Relaxed structures: Hf2Mo2C3Si

The amount of P in Hf2Mo2C3Si was varied, by putting it in place of one C atom (site 1 of 6) in cells of 48 and 16 atoms. In each cell the atoms and the lattice relaxed.

Hf2Mo2C3Si (P3m1), relaxed in PBEsol:
{"group": "P3m1", "cell": {"a": 3.16, "c": 22.948}, "sites": [["C", "1a", 0, 0, 0.1169], ["C", "1a", 0, 0, 0.3883], ["C", "1b", "1/3", "2/3", 0.0092], ["C", "1b", "1/3", "2/3", 0.4952], ["C", "1c", "2/3", "1/3", 0.6138], ["C", "1c", "2/3", "1/3", 0.89], ["Hf", "1a", 0, 0, 0.5549], ["Hf", "1a", 0, 0, 0.9481], ["Hf", "1b", "1/3", "2/3", 0.3348], ["Hf", "1b", "1/3", "2/3", 0.8339], ["Mo", "1b", "1/3", "2/3", 0.1617], ["Mo", "1b", "1/3", "2/3", 0.6632], ["Mo", "1c", "2/3", "1/3", 0.0623], ["Mo", "1c", "2/3", "1/3", 0.4409], ["Si", "1a", 0, 0, 0.7439], ["Si", "1c", "2/3", "1/3", 0.243]]}

Hf2Mo2C3Si (P3m1), relaxed in HSE06:
{"group": "P3m1", "cell": {"a": 3.179, "c": 22.889}, "sites": [["C", "1a", 0, 0, 0.1184], ["C", "1a", 0, 0, 0.3876], ["C", "1b", "1/3", "2/3", 0.0108], ["C", "1b", "1/3", "2/3", 0.4942], ["C", "1c", "2/3", "1/3", 0.6134], ["C", "1c", "2/3", "1/3", 0.8909], ["Hf", "1a", 0, 0, 0.5541], ["Hf", "1a", 0, 0, 0.9489], ["Hf", "1b", "1/3", "2/3", 0.3339], ["Hf", "1b", "1/3", "2/3", 0.8339], ["Mo", "1b", "1/3", "2/3", 0.1611], ["Mo", "1b", "1/3", "2/3", 0.663], ["Mo", "1c", "2/3", "1/3", 0.065], ["Mo", "1c", "2/3", "1/3", 0.4397], ["Si", "1a", 0, 0, 0.7434], ["Si", "1c", "2/3", "1/3", 0.2419]]}

Hf2Mo2C3Si (P3m1), relaxed in HISS:
{"group": "P3m1", "cell": {"a": 3.169, "c": 22.789}, "sites": [["C", "1a", 0, 0, 0.1184], ["C", "1a", 0, 0, 0.3873], ["C", "1b", "1/3", "2/3", 0.011], ["C", "1b", "1/3", "2/3", 0.4939], ["C", "1c", "2/3", "1/3", 0.6132], ["C", "1c", "2/3", "1/3", 0.8911], ["Hf", "1a", 0, 0, 0.5539], ["Hf", "1a", 0, 0, 0.9492], ["Hf", "1b", "1/3", "2/3", 0.3337], ["Hf", "1b", "1/3", "2/3", 0.8339], ["Mo", "1b", "1/3", "2/3", 0.1615], ["Mo", "1b", "1/3", "2/3", 0.6629], ["Mo", "1c", "2/3", "1/3", 0.0654], ["Mo", "1c", "2/3", "1/3", 0.4394], ["Si", "1a", 0, 0, 0.7433], ["Si", "1c", "2/3", "1/3", 0.2417]]}

P substituting for C (site 1 of 6) in Hf2Mo2C3Si (P3m1), 5.56% P, relaxed in r2SCAN:
{"group": "P31m", "cell": {"a": 5.562, "c": 23.074}, "sites": [["C", "1a", 0, 0, 0.495], ["C", "2b", "1/3", "2/3", 0.0078], ["C", "2b", "1/3", "2/3", 0.4952], ["C", "3c", 0, 0.3211, 0.1214], ["C", "3c", 0, 0.3344, 0.3885], ["C", "3c", 0, 0.6667, 0.6126], ["C", "3c", 0, 0.6687, 0.8865], ["Hf", "1a", 0, 0, 0.3368], ["Hf", "1a", 0, 0, 0.8305], ["Hf", "2b", "1/3", "2/3", 0.3353], ["Hf", "2b", "1/3", "2/3", 0.8299], ["Hf", "3c", 0, 0.3333, 0.5542], ["Hf", "3c", 0, 0.344, 0.9432], ["Mo", "1a", 0, 0, 0.1633], ["Mo", "1a", 0, 0, 0.662], ["Mo", "2b", "1/3", "2/3", 0.1689], ["Mo", "2b", "1/3", "2/3", 0.6621], ["Mo", "3c", 0, 0.6121, 0.066], ["Mo", "3c", 0, 0.6656, 0.4407], ["P", "1a", 0, 0, 0.0158], ["Si", "3c", 0, 0.3327, 0.7412], ["Si", "3c", 0, 0.6662, 0.2452]]}

P substituting for C (site 1 of 6) in Hf2Mo2C3Si (P3m1), 5.56% P, relaxed in PBEsol:
{"group": "P31m", "cell": {"a": 5.513, "c": 23.021}, "sites": [["C", "1a", 0, 0, 0.4949], ["C", "2b", "1/3", "2/3", 0.0078], ["C", "2b", "1/3", "2/3", 0.4949], ["C", "3c", 0, 0.3311, 0.8867], ["C", "3c", 0, 0.3332, 0.6125], ["C", "3c", 0, 0.6664, 0.3891], ["C", "3c", 0, 0.6817, 0.1205], ["Hf", "1a", 0, 0, 0.3364], ["Hf", "1a", 0, 0, 0.831], ["Hf", "2b", "1/3", "2/3", 0.336], ["Hf", "2b", "1/3", "2/3", 0.8305], ["Hf", "3c", 0, 0.6559, 0.9435], ["Hf", "3c", 0, 0.6665, 0.5541], ["Mo", "1a", 0, 0, 0.1645], ["Mo", "1a", 0, 0, 0.6614], ["Mo", "2b", "1/3", "2/3", 0.1673], ["Mo", "2b", "1/3", "2/3", 0.6615], ["Mo", "3c", 0, 0.3329, 0.441], ["Mo", "3c", 0, 0.3858, 0.0659], ["P", "1a", 0, 0, 0.0161], ["Si", "3c", 0, 0.3367, 0.2452], ["Si", "3c", 0, 0.6672, 0.7414]]}

P substituting for C (site 1 of 6) in Hf2Mo2C3Si (P3m1), 5.56% P, relaxed in HSE06:
{"group": "P31m", "cell": {"a": 5.536, "c": 23.038}, "sites": [["C", "1a", 0, 0, 0.4943], ["C", "2b", "1/3", "2/3", 0.0091], ["C", "2b", "1/3", "2/3", 0.4945], ["C", "3c", 0, 0.3311, 0.887], ["C", "3c", 0, 0.3332, 0.6126], ["C", "3c", 0, 0.6656, 0.389], ["C", "3c", 0, 0.6807, 0.1211], ["Hf", "1a", 0, 0, 0.3373], ["Hf", "1a", 0, 0, 0.8305], ["Hf", "2b", "1/3", "2/3", 0.3355], ["Hf", "2b", "1/3", "2/3", 0.8301], ["Hf", "3c", 0, 0.6564, 0.9435], ["Hf", "3c", 0, 0.6667, 0.5541], ["Mo", "1a", 0, 0, 0.1623], ["Mo", "1a", 0, 0, 0.6616], ["Mo", "2b", "1/3", "2/3", 0.168], ["Mo", "2b", "1/3", "2/3", 0.6617], ["Mo", "3c", 0, 0.3352, 0.4405], ["Mo", "3c", 0, 0.3869, 0.0671], ["P", "1a", 0, 0, 0.0168], ["Si", "3c", 0, 0.3346, 0.2443], ["Si", "3c", 0, 0.667, 0.7406]]}

P substituting for C (site 1 of 6) in Hf2Mo2C3Si (P3m1), 5.56% P, relaxed in HISS:
{"group": "P31m", "cell": {"a": 5.52, "c": 22.948}, "sites": [["C", "1a", 0, 0, 0.494], ["C", "2b", "1/3", "2/3", 0.0094], ["C", "2b", "1/3", "2/3", 0.4945], ["C", "3c", 0, 0.3313, 0.8871], ["C", "3c", 0, 0.3332, 0.6126], ["C", "3c", 0, 0.6652, 0.3889], ["C", "3c", 0, 0.6807, 0.1212], ["Hf", "1a", 0, 0, 0.3376], ["Hf", "1a", 0, 0, 0.8304], ["Hf", "2b", "1/3", "2/3", 0.3352], ["Hf", "2b", "1/3", "2/3", 0.83], ["Hf", "3c", 0, 0.6566, 0.9435], ["Hf", "3c", 0, 0.6669, 0.5541], ["Mo", "1a", 0, 0, 0.1618], ["Mo", "1a", 0, 0, 0.6616], ["Mo", "2b", "1/3", "2/3", 0.1682], ["Mo", "2b", "1/3", "2/3", 0.6617], ["Mo", "3c", 0, 0.337, 0.4404], ["Mo", "3c", 0, 0.3871, 0.0673], ["P", "1a", 0, 0, 0.0167], ["Si", "3c", 0, 0.3339, 0.2442], ["Si", "3c", 0, 0.6671, 0.7405]]}

P substituting for C (site 1 of 6) in Hf2Mo2C3Si (P3m1), 16.7% P, relaxed in r2SCAN:
16
Lattice="3.225 0 0 -1.6125 2.7929 0 0 0 23.6364" pbc="T T T"
P 0 1.862 0.267
Mo 1.612 0.931 2.031
C 0 0 3.082
Mo 0 1.862 4.177
Si 1.612 0.931 5.962
Hf 0 1.862 8.032
C 0 0 9.241
Mo 1.612 0.931 10.443
C 0 1.862 11.695
Hf 0 0 13.053
C 1.612 0.931 14.398
Mo 0 1.862 15.539
Si 0 0 17.33
Hf 0 1.862 19.392
C 1.612 0.931 20.703
Hf 0 0 21.927

P substituting for C (site 1 of 6) in Hf2Mo2C3Si (P3m1), 16.7% P, relaxed in PBEsol:
16
Lattice="3.1904 0 0 -1.5952 2.763 0 0 0 23.6765" pbc="T T T"
P 0 1.842 0.262
Mo 1.595 0.921 2.03
C 0 0 3.098
Mo 0 1.842 4.179
Si 1.595 0.921 5.986
Hf 0 1.842 8.067
C 0 0 9.282
Mo 1.595 0.921 10.475
C 0 1.842 11.716
Hf 0 0 13.075
C 1.595 0.921 14.419
Mo 0 1.842 15.545
Si 0 0 17.353
Hf 0 1.842 19.421
C 1.595 0.921 20.715
Hf 0 0 21.95

P substituting for C (site 1 of 6) in Hf2Mo2C3Si (P3m1), 16.7% P, relaxed in HSE06:
16
Lattice="3.2122 0 0 -1.6061 2.7819 0 0 0 23.5576" pbc="T T T"
P 0 1.855 0.302
Mo 1.606 0.927 2.024
C 0 0 3.079
Mo 0 1.855 4.152
Si 1.606 0.927 5.922
Hf 0 1.855 8
C 0 0 9.217
Mo 1.606 0.927 10.396
C 0 1.855 11.636
Hf 0 0 13.007
C 1.606 0.927 14.35
Mo 0 1.855 15.479
Si 0 0 17.261
Hf 0 1.855 19.338
C 1.606 0.927 20.648
Hf 0 0 21.871

P substituting for C (site 1 of 6) in Hf2Mo2C3Si (P3m1), 16.7% P, relaxed in HISS:
16
Lattice="3.2068 0 0 -1.6034 2.7772 0 0 0 23.4081" pbc="T T T"
P 0 1.851 0.308
Mo 1.603 0.926 2.003
C 0 0 3.057
Mo 0 1.851 4.117
Si 1.603 0.926 5.873
Hf 0 1.851 7.939
C 0 0 9.149
Mo 1.603 0.926 10.325
C 0 1.851 11.559
Hf 0 0 12.926
C 1.603 0.926 14.262
Mo 0 1.851 15.388
Si 0 0 17.157
Hf 0 1.851 19.22
C 1.603 0.926 20.532
Hf 0 0 21.745
